Relaxed structures from a DFT study of Pt on Si's site in SiO2 (P3221)

They can include metastable forms and reference structures, such as a clean host or a free molecule. Learned potentials proposed many of the starting structures, and made any amorphous part.

A periodic cell (O48PtSi23, charge -1, atomic moments summing to 0.9 μB), relaxed in r2SCAN:
72
Lattice="-4.9196 -8.521 0 -9.8392 0 0 0 0 -10.8317" pbc="T T T"
Si -8.566 -6.326 -10.79
Si -10.9 -1.944 -10.788
O -11.977 -5.797 -10.335
O -4.681 -1.795 -10.218
O -7.194 -5.984 -10.028
O -9.503 -1.744 -10.015
O -7.12 -2.766 -9.915
O -9.672 -6.968 -9.803
O -4.661 -6.51 -9.721
O -2.176 -2.46 -9.749
Si -11.146 -6.615 -9.193
Si -3.615 -2.216 -9.081
O -12.039 -7.942 -8.98
Si -8.466 -2.562 -9.043
Si -6.055 -6.338 -8.945
O -9.159 -3.984 -8.659
O -6.476 -7.744 -8.28
O -4.066 -3.567 -8.336
O -3.479 -1.032 -7.996
O -10.894 -5.688 -7.89
O -5.989 -5.2 -7.79
O -8.136 -1.919 -7.637
Si -9.994 -4.467 -7.358
Si -7.431 -8.516 -7.24
Pt -7.799 -0.016 -7.25
Si -5.045 -4.049 -7.139
O -13.155 -6.656 -6.873
O -10.895 -3.281 -6.712
O -5.886 -2.792 -6.597
O -8.428 -7.518 -6.464
O -9.018 -4.976 -6.17
O -1.505 -0.734 -6.222
O -4.221 -4.552 -5.841
Si -10.951 -2.149 -5.553
Si -3.547 -5.983 -5.46
O -7.095 -0.572 -5.511
Si -8.528 -6.303 -5.407
Si -6.191 -1.892 -5.292
O -7.061 -6.047 -4.801
O -9.558 -2.008 -4.773
O -11.988 -5.803 -4.671
O -4.744 -1.522 -4.631
O -2.259 -2.497 -4.479
O -4.557 -6.746 -4.418
O -9.548 -6.686 -4.214
O -7.039 -2.74 -4.187
Si -5.984 -6.531 -3.705
Si -3.616 -2.182 -3.683
Si -11.01 -6.439 -3.569
Si -8.502 -2.364 -3.609
O -4.099 -3.601 -3.097
O -6.462 -7.914 -3.021
O -11.536 -7.819 -2.934
O -8.983 -3.712 -2.873
O -5.927 -5.413 -2.543
O -8.463 -1.13 -2.548
O -10.944 -5.365 -2.364
O -3.349 -1.17 -2.445
Si -5.035 -4.218 -1.949
Si -12.492 -8.506 -1.832
Si -7.371 -8.506 -1.821
Si -9.964 -4.267 -1.728
O -5.966 -3.058 -1.353
O -8.309 -7.362 -1.18
O -13.423 -7.376 -1.137
O -10.808 -3.037 -1.138
O -4.105 -4.798 -0.775
O -6.645 -0.656 -0.696
O -9.083 -4.932 -0.567
O -1.508 -0.547 -0.632
Si -3.614 -6.155 -0.061
Si -6.107 -2.05 -0.101

A periodic cell (O48PtSi23, charge -2), relaxed in r2SCAN:
72
Lattice="-4.9196 -8.521 0 -9.8392 0 0 0 0 -10.8317" pbc="T T T"
Si -6.009 -2.031 -10.773
Si -8.799 -6.421 -10.668
O -9.545 -2.217 -10.304
O -12.119 -6.195 -10.056
O -7.447 -5.786 -10.052
O -4.911 -6.031 -9.872
O -7.082 -2.896 -9.925
O -2.303 -2.716 -9.906
O -4.72 -1.602 -9.89
O -9.745 -7.028 -9.507
Si -8.533 -2.795 -9.165
Si -6.243 -5.988 -8.991
Si -3.526 -2.197 -8.979
Si -11.248 -6.864 -8.86
O -9.193 -4.234 -8.729
O -6.515 -7.453 -8.372
O -11.801 -8.248 -8.321
O -4.108 -3.404 -8.102
O -2.979 -1.081 -7.951
O -6.233 -4.837 -7.844
O -8.463 -2.032 -7.792
O -11.103 -5.707 -7.725
Pt -8.642 -0.097 -7.471
Si -9.953 -4.654 -7.36
Si -6.976 -8.489 -7.267
O -4.074 -6.689 -7.088
Si -5.25 -3.815 -7.018
O -10.674 -3.413 -6.6
O -0.737 -0.734 -6.596
O -6.053 -2.519 -6.456
O -8.888 -5.355 -6.371
O -7.757 -7.756 -6.089
O -4.494 -4.55 -5.782
Si -10.539 -2.123 -5.66
Si -3.889 -6.083 -5.632
Si -8.433 -6.492 -5.336
Si -6.041 -1.539 -5.115
O -6.579 -0.036 -5.058
O -12.251 -6.129 -4.991
O -9.216 -2.106 -4.781
O -4.452 -1.54 -4.793
O -1.953 -2.083 -4.653
O -9.618 -7.056 -4.452
O -4.834 -6.79 -4.477
O -7.292 -5.829 -4.415
Si -11.21 -6.977 -4.05
O -6.798 -2.441 -3.945
Si -3.321 -2.036 -3.804
Si -6.038 -6.318 -3.53
Si -8.336 -2.395 -3.451
O -10.873 -5.46 -3.071
O -3.698 -3.449 -3.128
O -8.817 -3.768 -2.76
O -11.663 -7.766 -2.683
O -6.434 -7.567 -2.602
O -5.669 -5.097 -2.566
O -3.228 -0.988 -2.59
O -8.553 -1.179 -2.393
Si -10.096 -4.537 -2.056
Si -4.611 -4.061 -1.954
Si -7.339 -8.491 -1.661
Si -7.672 -0.03 -1.658
O -11.001 -3.317 -1.414
O -5.442 -2.93 -1.163
O -3.642 -4.864 -0.953
O -13.615 -7.521 -0.928
O -8.39 -7.648 -0.807
O -9.515 -5.316 -0.752
O -1.483 -0.803 -0.658
O -6.713 -0.713 -0.541
Si -10.994 -2.301 -0.157
Si -3.658 -6.179 -0.02

A periodic cell (O48PtSi23, charge -4), relaxed in r2SCAN:
72
Lattice="-4.9196 -8.521 0 -9.8392 0 0 0 0 -10.8317" pbc="T T T"
Si -3.609 -6.252 -10.821
Si -8.299 -6.286 -10.744
O -11.918 -6.111 -10.305
Si -6.193 -1.473 -10.301
O -6.848 -5.959 -10.176
O -9.56 -1.798 -10.087
O -2.24 -2.525 -9.865
O -4.589 -1.428 -9.941
O -9.409 -6.823 -9.727
O -4.523 -6.767 -9.608
O -7.193 -2.373 -9.366
Si -10.947 -6.934 -9.253
O -11.382 -8.467 -9.242
Si -3.539 -2.151 -8.963
O -7.066 -7.921 -8.816
Si -5.978 -6.662 -8.832
Si -8.705 -2.371 -8.788
O -9.272 -3.923 -8.566
O -4.149 -3.568 -8.471
O -10.925 -5.944 -7.912
O -6.072 -5.264 -7.922
O -3.114 -1.309 -7.68
O -8.949 -1.596 -7.452
Si -10.084 -4.653 -7.364
O -5.472 -7.643 -7.323
Si -5.06 -4.191 -7.284
Si -2.072 -0.025 -7.231
Pt -13.499 -8.194 -6.571
O -11.06 -3.577 -6.628
O -5.895 -2.985 -6.594
O -8.021 -7.535 -6.405
O -9.022 -5.12 -6.23
O -4.054 -4.893 -6.23
O -6.734 -0.4 -6.012
O -1.505 -0.934 -5.945
Si -13.39 -6.269 -5.46
Si -11.105 -2.426 -5.48
Si -6.168 -1.786 -5.516
Si -8.375 -6.354 -5.417
O -11.897 -5.89 -4.819
O -4.747 -1.592 -4.727
O -7.08 -5.795 -4.607
O -9.747 -2.411 -4.617
O -2.44 -2.826 -4.416
O -7.119 -2.479 -4.374
O -9.464 -6.847 -4.312
O -4.497 -6.182 -4.081
Si -10.911 -6.473 -3.698
Si -3.696 -2.155 -3.656
Si -8.512 -2.33 -3.62
Si -5.97 -6.131 -3.469
O -11.534 -7.767 -2.969
O -6.303 -7.601 -2.878
O -8.659 -3.622 -2.672
O -4.307 -3.251 -2.661
O -8.549 -0.992 -2.694
O -3.226 -0.906 -2.745
O -10.672 -5.346 -2.553
O -6.081 -5.051 -2.267
Si -12.533 -8.451 -1.896
Si -7.283 -8.395 -1.883
Si -9.776 -4.292 -1.732
Si -5.155 -3.959 -1.458
O -8.26 -7.354 -1.152
O -13.49 -7.337 -1.214
O -10.782 -3.159 -1.184
O -1.483 -0.659 -0.79
O -6.717 -0.628 -0.787
O -4.076 -4.832 -0.594
O -5.937 -2.913 -0.578
O -8.958 -4.944 -0.536
Si -10.935 -2.026 -0.034

A periodic cell (O48PtSi23, charge -3, atomic moments summing to 0.9 μB), relaxed in r2SCAN:
72
Lattice="-4.9196 -8.521 0 -9.8392 0 0 0 0 -10.8317" pbc="T T T"
O -6.972 -5.956 -10.367
O -11.869 -6.129 -10.312
Si -6.223 -1.515 -10.296
O -9.559 -1.787 -10.119
O -4.616 -1.423 -9.961
O -2.241 -2.481 -9.899
O -9.375 -6.953 -9.757
O -4.536 -6.666 -9.673
Si -10.926 -6.986 -9.259
O -7.223 -2.387 -9.326
O -11.431 -8.495 -9.234
Si -6.039 -6.432 -9.122
Si -3.518 -2.074 -8.989
Si -8.753 -2.379 -8.797
O -6.672 -7.807 -8.616
O -9.307 -3.935 -8.591
O -4.08 -3.492 -8.434
O -6.028 -5.227 -8.04
O -10.872 -6.01 -7.918
O -3.079 -1.116 -7.805
O -9.049 -1.617 -7.455
Si -10.077 -4.686 -7.376
Si -4.997 -4.204 -7.32
Si -6.932 -8.515 -7.088
O -5.432 -7.69 -6.626
O -11.084 -3.654 -6.622
O -5.852 -3.068 -6.556
Pt -13.483 -8.307 -6.426
O -8.011 -7.515 -6.352
O -8.984 -5.102 -6.253
O -4.016 -5.022 -6.342
O -6.735 -0.498 -6.029
O -1.695 -1.085 -5.863
Si -6.137 -1.873 -5.49
Si -13.372 -6.287 -5.421
Si -8.352 -6.307 -5.391
Si -11.147 -2.551 -5.433
O -11.865 -5.933 -4.867
O -4.726 -1.616 -4.719
O -7.065 -5.727 -4.59
O -9.764 -2.473 -4.601
O -2.47 -3.002 -4.375
O -7.124 -2.527 -4.371
O -9.436 -6.791 -4.279
O -4.477 -6.124 -4.073
Si -10.898 -6.449 -3.695
Si -3.672 -2.199 -3.652
Si -8.516 -2.347 -3.613
Si -5.958 -6.096 -3.463
O -11.492 -7.745 -2.947
O -6.276 -7.58 -2.904
O -8.53 -0.966 -2.751
O -3.121 -0.95 -2.8
O -10.757 -5.247 -2.62
O -8.648 -3.599 -2.607
O -4.356 -3.209 -2.627
O -6.071 -5.058 -2.23
Si -12.512 -8.458 -1.908
Si -7.278 -8.373 -1.935
Si -9.867 -4.22 -1.764
Si -5.156 -3.954 -1.434
O -8.347 -7.332 -1.31
O -10.829 -3.031 -1.265
O -13.46 -7.332 -1.228
O -6.734 -0.674 -0.795
O -1.519 -0.54 -0.741
O -4.018 -4.804 -0.619
O -9.181 -4.964 -0.532
O -5.97 -2.968 -0.514
Si -8.452 -6.308 -0.054
Si -10.948 -1.949 -0.06
Si -13.381 -6.224 -0.037

A periodic cell (O108PtSi53, atomic moments summing to 1.8 μB), relaxed in r2SCAN:
162
Lattice="7.3794 -4.2605 -10.8317 0 8.521 -10.8317 7.3794 4.2605 10.8317" pbc="T T T"
O 8.326 5.005 -16.968
O 5.687 3.621 -16.879
Si 6.225 2.252 -16.224
Si 8.574 6.398 -16.131
O 7.724 2.434 -15.657
O 7.673 6.18 -14.814
Si 8.726 2.007 -14.464
Si 11.129 6.225 -14.496
Si 6.147 6.335 -14.327
O 8.232 0.624 -13.793
O 10.643 4.874 -13.769
O 5.616 4.943 -13.725
O 11.146 7.421 -13.405
O 8.733 3.141 -13.311
O 6.144 7.476 -13.183
Si 7.283 0 -12.637
Si 4.716 4.262 -12.569
Si 9.674 4.261 -12.634
O 6.332 1.126 -11.977
O 8.74 5.407 -11.993
O 3.767 5.362 -11.872
O 8.231 -0.624 -11.48
O 5.708 3.632 -11.46
O 10.586 3.626 -11.461
O 12.994 7.838 -11.549
O 3.26 7.907 -11.505
O 8.152 7.912 -11.488
Si 6.238 2.251 -10.82
Si 8.687 6.534 -10.84
Si 3.748 6.557 -10.778
O 7.698 2.477 -10.18
O 5.228 6.766 -10.178
O 10.153 6.764 -10.209
O 10.155 1.711 -9.683
O 7.695 6.032 -9.67
O 12.61 6.009 -9.692
O 7.722 -2.437 -9.619
O 5.224 1.785 -9.648
O 2.731 6.158 -9.582
Si 1.194 6.384 -9.144
Si 6.225 -2.252 -9.05
Si 3.764 2.037 -9.012
Si 8.703 1.965 -9.023
Si 6.239 6.267 -9.022
Si 11.154 6.26 -9.042
O 3.601 8.887 -8.639
O 8.185 0.589 -8.36
O 5.714 4.886 -8.379
O 10.642 4.868 -8.409
O 8.197 9.149 -8.393
O 13.066 9.161 -8.394
O 0.947 7.779 -8.31
O 6.21 -1.099 -7.917
O 8.775 3.1 -7.874
O 3.802 3.179 -7.862
O 6.332 7.378 -7.857
O 11.224 7.379 -7.88
Si 7.217 -0.046 -7.228
Si 9.716 4.245 -7.242
Si 4.754 4.312 -7.213
Pt 2.361 8.521 -7.222
Si 7.271 8.52 -7.221
Si 12.158 8.521 -7.221
O 11.184 1.081 -6.581
O 8.8 5.405 -6.599
O 3.869 5.526 -6.591
O 6.33 9.661 -6.585
O 11.224 9.663 -6.562
O 6.339 1.121 -6.544
O 13.588 5.359 -6.526
O 8.122 -0.817 -6.133
O 5.665 3.641 -6.055
O 10.644 3.608 -6.084
O 0.804 3.67 -6.082
O 3.261 -0.608 -6.034
O 8.197 7.893 -6.049
O 3.597 8.153 -5.802
Si 3.774 -1.999 -5.4
Si 11.144 2.223 -5.431
Si 1.323 2.294 -5.421
Si 6.223 2.267 -5.411
Si 8.758 6.513 -5.426
Si 3.897 6.598 -5.368
O 10.111 -1.899 -4.861
O 2.776 2.547 -4.761
O 7.679 2.534 -4.766
O 12.604 2.475 -4.794
O 5.385 6.668 -4.78
O 10.224 6.77 -4.8
O 5.231 -1.748 -4.75
O 10.133 1.744 -4.264
O 5.223 1.75 -4.252
O 2.831 6.103 -4.255
O 5.23 10.276 -4.263
O 7.818 5.966 -4.227
O 12.658 6.063 -4.16
O 10.153 10.277 -4.232
Si 3.77 2.008 -3.602
Si 8.68 1.998 -3.613
Si 13.618 2.009 -3.623
Si 6.35 6.161 -3.6
Si 11.168 6.27 -3.582
Si 8.686 10.507 -3.603
O 3.208 0.632 -2.983
O 8.134 0.602 -3.004
O 13.09 0.628 -2.982
O 5.773 4.786 -2.997
O 10.631 4.877 -2.974
O 8.152 9.13 -2.953
O 13.712 3.135 -2.467
O 8.738 11.636 -2.451
O 3.874 3.097 -2.409
O 8.766 3.105 -2.439
O 6.362 7.261 -2.428
O 11.173 7.376 -2.401
Si 12.096 -0.001 -1.875
Si 2.294 -0.001 -1.811
Si 7.209 0.038 -1.8
Si 4.815 4.26 -1.806
Si 9.698 4.26 -1.805
Si 7.207 8.482 -1.811
O 6.142 9.565 -1.259
O 11.175 1.147 -1.211
O 6.364 1.259 -1.184
O 3.875 5.423 -1.203
O 8.767 5.416 -1.174
O 1.354 1.122 -1.135
O 10.628 3.643 -0.634
O 5.772 3.733 -0.614
O 8.13 7.918 -0.607
Si 6.146 10.707 -0.116
Si 11.168 2.25 -0.028
Si 1.345 2.252 0.021
Si 6.35 2.359 -0.012
Si 3.77 6.511 -0.009
Si 8.679 6.523 0.002
O 7.673 10.861 0.371
O 2.829 2.415 0.646
O 12.657 2.459 0.55
O 7.818 2.554 0.616
O 5.222 6.77 0.64
O 10.132 6.777 0.653
O 10.224 1.749 1.19
O 5.385 1.851 1.168
O 7.679 5.986 1.155
Si 3.897 1.922 1.757
Si 8.759 2.006 1.815
Si 6.223 6.254 1.8
O 5.667 4.879 2.444
O 10.645 4.912 2.473
O 8.122 9.34 2.525
O 6.339 7.4 2.933
O 3.87 2.995 2.979
O 8.8 3.116 2.986
Si 4.755 4.208 3.602
Si 9.716 4.275 3.63
Si 7.216 8.567 3.618
O 8.776 5.421 4.262
O 5.714 3.633 4.767
Si 6.239 2.252 5.411
O 7.696 2.487 6.057
O 7.698 6.042 6.568

A periodic cell (O108PtSi53, charge +2), relaxed in r2SCAN:
162
Lattice="7.3794 -4.2605 -10.8317 0 8.521 -10.8317 7.3794 4.2605 10.8317" pbc="T T T"
O 8.461 5.116 -17.162
O 5.728 3.643 -16.896
Si 6.232 2.262 -16.234
O 7.74 2.462 -15.666
O 7.678 6.046 -14.987
Si 11.165 6.218 -14.461
Si 8.672 1.973 -14.436
Si 6.171 6.276 -14.395
O 8.132 0.604 -13.799
O 5.649 4.901 -13.758
O 10.623 4.85 -13.808
O 8.74 3.115 -13.302
O 6.271 7.408 -13.254
O 11.168 7.381 -13.346
Si 7.183 -0.001 -12.635
Si 9.676 4.249 -12.637
Si 4.725 4.259 -12.592
O 6.26 1.153 -11.997
O 8.751 5.41 -12.012
O 3.785 5.4 -11.925
O 8.129 -0.61 -11.467
O 10.61 3.633 -11.476
O 8.18 7.915 -11.486
O 13.027 7.887 -11.522
O 5.682 3.654 -11.443
O 3.215 7.927 -11.447
Si 13.528 6.496 -10.908
Si 8.659 -1.989 -10.847
Si 6.218 2.265 -10.821
Si 8.701 6.53 -10.845
Si 3.773 6.559 -10.809
O 7.692 2.488 -10.208
O 5.229 6.799 -10.178
O 10.165 6.757 -10.21
O 10.154 1.731 -9.683
O 7.698 6.033 -9.676
O 12.617 6.016 -9.673
O 7.726 -2.494 -9.625
O 5.234 1.771 -9.637
O 2.776 6.144 -9.565
Si 1.238 6.227 -9.136
Si 6.224 -2.271 -9.049
Si 3.764 2.006 -9.02
Si 8.693 1.986 -9.042
Si 6.247 6.27 -9.029
Si 11.148 6.25 -9.031
O 3.482 9.054 -8.643
O 8.17 0.597 -8.403
O 5.698 4.892 -8.398
O 10.631 4.859 -8.411
O 8.174 9.141 -8.404
O 13.086 9.128 -8.402
O 1.009 7.609 -8.137
O 6.253 -1.139 -7.895
O 3.806 3.146 -7.864
O 8.757 3.102 -7.874
O 6.296 7.384 -7.857
O 11.224 7.362 -7.861
Si 7.22 -0.021 -7.258
Pt 2.444 8.445 -7.274
Si 4.771 4.265 -7.239
Si 9.694 4.252 -7.241
Si 7.256 8.523 -7.227
Si 12.155 8.514 -7.226
O 6.334 1.123 -6.558
O 11.197 1.128 -6.582
O 8.774 5.415 -6.606
O 13.627 5.383 -6.551
O 3.845 5.47 -6.602
O 6.294 9.657 -6.594
O 11.227 9.663 -6.583
O 8.182 -0.746 -6.154
O 5.682 3.643 -6.061
O 10.628 3.642 -6.073
O 8.181 7.906 -6.057
O 3.251 -0.612 -6.044
O 0.788 3.649 -6.042
O 3.334 7.986 -5.734
Si 3.773 -1.999 -5.419
Si 1.315 2.26 -5.401
Si 6.238 2.263 -5.414
Si 11.153 2.267 -5.425
Si 8.742 6.525 -5.435
Si 8.658 -2.029 -5.342
Si 3.851 6.408 -5.303
O 10.174 -1.88 -4.864
O 5.242 -1.761 -4.784
O 2.776 2.51 -4.762
O 7.697 2.522 -4.78
O 12.624 2.501 -4.81
O 5.311 6.707 -4.756
O 10.204 6.769 -4.802
O 5.239 1.756 -4.252
O 10.161 1.765 -4.254
O 5.247 10.246 -4.257
O 2.785 5.963 -4.205
O 7.774 6.001 -4.243
O 12.65 6.07 -4.189
O 10.169 10.278 -4.238
Si 3.782 1.993 -3.605
Si 8.7 2.011 -3.619
Si 13.601 1.998 -3.623
Si 6.331 6.207 -3.582
Si 11.161 6.272 -3.594
Si 8.704 10.507 -3.611
O 3.249 0.614 -2.961
O 8.178 0.604 -3.012
O 13.059 0.608 -3.008
O 5.745 4.828 -3.002
O 10.632 4.881 -2.977
O 8.175 9.126 -2.964
O 3.864 3.101 -2.427
O 8.759 3.116 -2.442
O 13.641 3.104 -2.443
O 6.342 7.32 -2.424
O 11.174 7.383 -2.416
O 8.751 11.628 -2.443
Si 12.102 0.008 -1.857
Si 2.294 0.006 -1.813
Si 7.257 0.018 -1.821
Si 4.798 4.262 -1.818
Si 9.698 4.267 -1.807
Si 7.242 8.503 -1.804
O 1.353 1.147 -1.166
O 6.347 1.193 -1.196
O 11.177 1.15 -1.204
O 3.861 5.411 -1.19
O 8.76 5.421 -1.176
O 6.237 9.629 -1.22
O 5.77 3.703 -0.651
O 10.626 3.65 -0.635
O 8.157 7.929 -0.601
Si 6.346 2.327 -0.058
Si 11.161 2.258 -0.024
Si 3.774 6.516 -0.009
Si 8.691 6.522 0.003
O 7.67 10.951 0.496
O 2.772 2.511 0.602
O 7.789 2.528 0.607
O 12.649 2.464 0.573
O 5.232 6.757 0.636
O 10.148 6.773 0.643
O 5.324 1.859 1.129
O 10.209 1.751 1.184
O 7.691 6.005 1.165
Si 3.868 2.135 1.689
Si 8.744 1.998 1.808
Si 6.23 6.246 1.797
O 5.683 4.861 2.437
O 10.627 4.887 2.457
O 8.152 9.214 2.519
O 3.83 3.072 2.982
O 8.773 3.107 2.98
O 6.309 7.371 2.96
Si 4.771 4.26 3.626
Si 9.695 4.265 3.621
Si 7.201 8.512 3.651
O 8.755 5.408 4.261
O 5.694 3.625 4.782
Si 6.249 2.248 5.413
O 7.707 2.484 6.047
O 7.695 6.025 6.599

A periodic cell (O108PtSi53, charge -2), relaxed in r2SCAN:
162
Lattice="7.3794 -4.2605 -10.8317 0 8.521 -10.8317 7.3794 4.2605 10.8317" pbc="T T T"
O 5.661 3.591 -16.883
O 8.315 4.789 -16.673
Si 6.22 2.231 -16.228
Si 8.592 6.249 -16.12
O 7.698 2.346 -15.641
O 7.706 6.322 -14.742
Si 8.78 2.027 -14.502
Si 11.145 6.218 -14.515
Si 6.175 6.369 -14.315
O 8.339 0.637 -13.778
O 10.693 4.891 -13.721
O 5.648 4.963 -13.726
O 11.185 7.43 -13.418
O 8.749 3.156 -13.335
O 6.098 7.511 -13.163
Si 7.385 0.002 -12.638
Si 4.756 4.28 -12.566
Si 9.692 4.258 -12.639
O 6.41 1.105 -11.96
O 8.743 5.383 -11.982
O 3.803 5.353 -11.852
O 3.31 7.891 -11.551
O 8.338 -0.634 -11.496
O 5.769 3.615 -11.493
O 13.03 7.822 -11.546
O 8.159 7.9 -11.512
O 10.578 3.605 -11.447
Si 8.694 6.527 -10.851
Si 6.279 2.245 -10.823
Si 3.764 6.565 -10.756
O 7.727 2.464 -10.152
O 5.271 6.744 -10.202
O 10.165 6.763 -10.226
O 10.177 1.691 -9.667
O 5.236 1.81 -9.666
O 7.723 6.036 -9.663
O 12.624 6.007 -9.698
O 7.703 -2.343 -9.631
O 2.732 6.142 -9.608
Si 11.169 6.264 -9.057
Si 1.213 6.534 -9.15
Si 6.225 -2.227 -9.044
Si 8.728 1.939 -8.998
Si 3.786 2.074 -9.008
Si 6.257 6.27 -9.024
O 3.741 8.722 -8.654
O 0.933 7.994 -8.596
O 5.752 4.882 -8.381
O 10.659 4.875 -8.409
O 8.221 9.158 -8.389
O 13.047 9.196 -8.386
O 8.214 0.572 -8.328
O 0.758 5.23 -8.256
O 6.172 -1.056 -7.932
O 8.807 3.09 -7.864
O 3.812 3.224 -7.872
O 6.38 7.366 -7.854
O 11.225 7.392 -7.902
Si 7.258 -0.107 -7.204
Si 9.748 4.236 -7.239
Si 4.764 4.361 -7.203
Pt 2.318 8.523 -7.22
Si 7.286 8.523 -7.221
Si 12.162 8.524 -7.221
O 11.191 1.041 -6.569
O 8.837 5.392 -6.583
O 3.924 5.586 -6.596
O 6.378 9.679 -6.59
O 6.414 1.082 -6.498
O 13.548 5.322 -6.511
O 11.224 9.658 -6.543
O 8.137 -0.968 -6.183
O 5.68 3.619 -6.082
O 10.681 3.584 -6.093
O 0.828 3.691 -6.11
O 8.218 7.887 -6.05
O 3.276 -0.609 -6.03
O 3.744 8.325 -5.789
Si 3.788 -1.999 -5.384
Si 11.163 2.19 -5.431
Si 1.346 2.324 -5.445
Si 6.244 2.264 -5.413
Si 8.763 6.509 -5.416
Si 3.911 6.779 -5.447
O 10.11 -1.877 -4.829
O 12.613 2.453 -4.774
O 2.795 2.571 -4.775
O 7.69 2.572 -4.756
O 5.409 6.664 -4.81
O 10.222 6.782 -4.781
O 5.243 -1.743 -4.743
O 10.134 1.748 -4.264
O 5.232 1.76 -4.25
O 2.866 6.186 -4.314
O 7.828 5.944 -4.225
O 12.649 6.05 -4.16
O 5.271 10.299 -4.239
O 10.164 10.281 -4.216
Si 3.778 2.025 -3.608
Si 8.682 2.003 -3.614
Si 13.658 2.017 -3.619
Si 6.339 6.159 -3.631
Si 11.176 6.283 -3.573
Si 8.693 10.517 -3.591
O 8.114 0.627 -3.004
O 3.196 0.654 -2.996
O 5.79 4.782 -2.997
O 10.638 4.888 -2.964
O 13.149 0.647 -2.948
O 8.162 9.143 -2.928
O 13.79 3.16 -2.485
O 8.74 11.661 -2.46
O 3.889 3.1 -2.405
O 8.782 3.106 -2.435
O 6.384 7.247 -2.445
O 11.204 7.392 -2.397
Si 12.138 -0.017 -1.874
Si 2.311 0.003 -1.803
Si 7.197 0.048 -1.8
Si 4.836 4.26 -1.805
Si 9.708 4.261 -1.802
Si 7.199 8.475 -1.808
O 6.1 9.533 -1.277
O 11.207 1.133 -1.212
O 6.381 1.274 -1.163
O 3.89 5.421 -1.207
O 8.781 5.415 -1.169
O 1.37 1.108 -1.107
O 10.641 3.636 -0.642
O 5.788 3.738 -0.61
O 8.115 7.896 -0.603
Si 6.178 10.675 -0.126
Si 11.18 2.24 -0.034
Si 6.339 2.362 0.023
Si 3.78 6.496 -0.003
Si 8.683 6.521 0.008
Si 1.403 2.238 0.058
O 7.709 10.721 0.302
O 12.654 2.471 0.55
O 7.83 2.575 0.613
O 5.236 6.76 0.638
O 2.87 2.34 0.699
O 10.136 6.776 0.656
O 10.226 1.742 1.174
O 5.412 1.859 1.206
O 7.693 5.953 1.153
Si 3.911 1.746 1.836
Si 8.766 2.015 1.806
Si 6.245 6.26 1.805
O 5.681 4.906 2.475
O 10.685 4.942 2.486
O 6.409 7.445 2.888
O 3.92 2.941 2.983
O 8.837 3.136 2.969
Si 4.762 4.164 3.593
Si 9.748 4.289 3.628
Si 7.254 8.632 3.595
O 8.806 5.436 4.251
O 5.747 3.639 4.772
Si 6.255 2.252 5.413
O 7.722 2.485 6.052
O 7.725 6.056 6.54
